Relaxed structures: HfPt3

In HfPt3, one Hf atom in 8 (site 1 of 2) was replaced by Y or Nb. All runs used one cell of 32 atoms, in which the atoms and the lattice relaxed.

HfPt3 (P63/mmc), relaxed in r2SCAN+rVV10:
{"group": "P6_3/mmc", "cell": {"a": 5.646, "c": 9.224}, "sites": [["Hf", "2a", 0, 0, 0], ["Hf", "2d", "1/3", "2/3", 0.75], ["Pt", "6g", 0, 0.5, 0], ["Pt", "6h", 0.1696, 0.3392, 0.25]]}

Y substituting for Hf (site 1 of 2) in HfPt3 (P63/mmc), 1 in 8, relaxed in r2SCAN:
{"group": "P-6m2", "cell": {"a": 5.683, "c": 18.551}, "sites": [["Hf", "1f", "2/3", "1/3", 0.5], ["Hf", "2g", 0, 0, 0.1238], ["Hf", "2g", 0, 0, 0.3752], ["Hf", "2h", "1/3", "2/3", 0.2505], ["Pt", "3j", 0.1708, 0.3415, 0], ["Pt", "3k", 0.1698, 0.3395, 0.5], ["Pt", "6n", 0.0039, 0.5019, 0.1284], ["Pt", "6n", 0.339, 0.1695, 0.2515], ["Pt", "6n", 0.5, 0.0001, 0.3758], ["Y", "1e", "2/3", "1/3", 0]]}

Y substituting for Hf (site 1 of 2) in HfPt3 (P63/mmc), 1 in 8, relaxed in PBEsol:
{"group": "P-6m2", "cell": {"a": 5.652, "c": 18.444}, "sites": [["Hf", "1f", "2/3", "1/3", 0.5], ["Hf", "2g", 0, 0, 0.1238], ["Hf", "2g", 0, 0, 0.3751], ["Hf", "2h", "1/3", "2/3", 0.2503], ["Pt", "3j", 0.1708, 0.3416, 0], ["Pt", "3k", 0.1699, 0.3398, 0.5], ["Pt", "6n", 0.0035, 0.5017, 0.128], ["Pt", "6n", 0.3393, 0.1697, 0.2514], ["Pt", "6n", 0.5, 0.0001, 0.3757], ["Y", "1e", "2/3", "1/3", 0]]}

Nb substituting for Hf (site 1 of 2) in HfPt3 (P63/mmc), 1 in 8, relaxed in r2SCAN:
{"group": "P-6m2", "cell": {"a": 5.652, "c": 18.559}, "sites": [["Hf", "1f", "2/3", "1/3", 0.5], ["Hf", "2g", 0, 0, 0.1255], ["Hf", "2g", 0, 0, 0.375], ["Hf", "2h", "1/3", "2/3", 0.2507], ["Nb", "1e", "2/3", "1/3", 0], ["Pt", "3j", 0.1692, 0.3384, 0], ["Pt", "3k", 0.1693, 0.3386, 0.5], ["Pt", "6n", 0.3385, 0.1693, 0.2492], ["Pt", "6n", 0.5001, 0.0002, 0.3748], ["Pt", "6n", 0.5013, 0.0027, 0.1235]]}

Nb substituting for Hf (site 1 of 2) in HfPt3 (P63/mmc), 1 in 8, relaxed in PBEsol:
{"group": "P-6m2", "cell": {"a": 5.624, "c": 18.447}, "sites": [["Hf", "1f", "2/3", "1/3", 0.5], ["Hf", "2g", 0, 0, 0.1254], ["Hf", "2g", 0, 0, 0.375], ["Hf", "2h", "1/3", "2/3", 0.2505], ["Nb", "1e", "2/3", "1/3", 0], ["Pt", "3j", 0.1694, 0.3388, 0], ["Pt", "3k", 0.1694, 0.3389, 0.5], ["Pt", "6n", 0.3388, 0.1694, 0.2493], ["Pt", "6n", 0.5001, 0.0001, 0.3748], ["Pt", "6n", 0.5014, 0.0027, 0.1235]]}

Nb substituting for Hf (site 1 of 2) in HfPt3 (P63/mmc), 1 in 8, relaxed in r2SCAN+rVV10:
{"group": "P-6m2", "cell": {"a": 5.633, "c": 18.487}, "sites": [["Hf", "1f", "2/3", "1/3", 0.5], ["Hf", "2g", 0, 0, 0.1254], ["Hf", "2g", 0, 0, 0.375], ["Hf", "2h", "1/3", "2/3", 0.2507], ["Nb", "1e", "2/3", "1/3", 0], ["Pt", "3j", 0.1693, 0.3385, 0], ["Pt", "3k", 0.1693, 0.3386, 0.5], ["Pt", "6n", 0.3386, 0.1693, 0.2493], ["Pt", "6n", 0.5001, 0.0002, 0.3748], ["Pt", "6n", 0.5013, 0.0025, 0.1236]]}
